Relaxed structures: SrAl2TiO6

Films of SrAl2TiO6 were cut with (001), (010) or (100) faces. Each has the bulk's composition, and bare surfaces. Indices refer to the conventional cell of the ordered crystal (C2/c). The in-plane lattice was held at the bulk's, and all atoms relaxed.

The (001) surface of SrAl2TiO6 (C2/c), 8.3 Å film, relaxed in PBEsol (VASP):
30
Lattice="7.0121 0.0003 0 -1.6639 6.8118 0 0 0 20.8012" pbc="T T F"
O 2.607 2.291 6.854
O 5.52 2.962 7.028
O -0.516 6.453 7.18
Al 3.823 3.254 7.645
Ti -0.763 4.635 7.58
Sr 5.843 0.62 7.73
Al 2.05 1.024 7.948
O 4.439 4.976 7.942
O 3.427 0.193 8.68
O 0.126 4.224 9.07
O 0.865 1.671 9.214
O 3.334 2.958 9.318
Al 1.679 3.29 9.912
O 5.687 0.318 10.148
Sr 4.865 4.659 10.401
Ti 2.276 6.691 10.401
O 2.265 4.89 10.653
Al 0.09 1.267 10.89
O -0.859 6.55 11.483
O 1.47 2.441 11.587
O 5.827 2.554 11.732
O 3.513 0.303 12.121
Al 2.38 1.444 12.853
O 4.456 4.997 12.859
Sr 2.008 4.667 13.071
Ti 5.216 3.32 13.221
Al -1.029 6.004 13.156
O 3.509 2.649 13.621
O -0.343 4.425 13.773
O 1.281 0.602 13.947

The (010) surface of SrAl2TiO6 (C2/c), 11.0 Å film, relaxed in PBEsol (VASP):
40
Lattice="8.154 0.001 0 -1.7791 5.8614 0 0 0 23.5057" pbc="T T F"
O 1.07 3.99 6.672
O 4.415 4.803 6.672
Ti 2.743 4.397 7.315
Sr 3.632 1.466 7.943
Al 6.782 0.122 8.056
Al 0.483 2.81 8.056
O 0.709 0.969 8.166
O 6.556 1.962 8.166
O 2.295 3.142 8.587
O 3.19 5.652 8.587
O -0.209 3.91 9.296
O 5.694 4.883 9.296
Al 6.22 3.115 9.564
Al -0.734 5.678 9.564
O 2.748 0.408 10.033
O 4.517 2.523 10.033
Sr 2.743 4.397 10.564
Ti 3.632 1.466 11.246
O 0.515 0.311 11.272
O 6.749 2.621 11.272
O 4.592 0.311 12.234
O 2.672 2.62 12.234
Ti -0.445 1.465 12.26
Sr -1.334 4.396 12.942
O 6.825 0.409 13.473
O 0.44 2.523 13.473
Al 2.143 3.115 13.942
Al 3.343 5.678 13.942
O 3.868 3.91 14.21
O 1.617 4.883 14.21
O 6.372 3.142 14.919
O -0.887 5.651 14.919
O 4.786 0.97 15.34
O 2.479 1.962 15.34
Al 2.705 0.121 15.45
Al 4.56 2.81 15.45
Sr -0.445 1.465 15.562
Ti -1.334 4.396 16.191
O 5.147 3.991 16.834
O 0.338 4.802 16.834

The (100) surface of SrAl2TiO6 (C2/c), 7.8 Å film, relaxed in PBEsol (VASP):
40
Lattice="11.0304 0 0 0 6.1255 0 0 0 19.039" pbc="T T F"
O 4.482 0.431 6.418
O 6.549 3.494 6.418
O 8.592 1.244 6.615
O 0.363 2.059 6.621
O 2.439 4.307 6.615
O 10.668 5.122 6.621
Al 10.263 0.717 6.816
Al 0.768 3.78 6.816
Sr 4.361 2.704 7.324
Sr 6.669 5.766 7.324
Ti 7.762 2.733 7.412
Ti 3.269 5.796 7.412
O 2.445 1.133 8.178
O 8.586 4.195 8.178
O 6.574 1.843 8.522
O 4.456 4.905 8.522
O 10.519 0.534 8.632
O 0.511 3.597 8.632
Al 0.849 1.766 8.725
Al 10.181 4.829 8.725
Al 6.364 1.79 10.314
Al 4.666 4.852 10.314
O 5.004 3.022 10.407
O 6.026 6.084 10.407
O 1.059 1.713 10.517
O 9.972 4.775 10.517
O 7.96 2.423 10.861
O 3.07 5.486 10.861
Ti 2.247 0.822 11.627
Ti 8.784 3.885 11.627
Sr 9.876 0.852 11.715
Sr 1.154 3.915 11.715
Al 4.748 2.838 12.223
Al 6.283 5.901 12.223
O 5.878 1.497 12.418
O 3.077 2.311 12.424
O 5.153 4.559 12.418
O 7.954 5.374 12.424
O 1.033 0.062 12.621
O 9.997 3.124 12.621
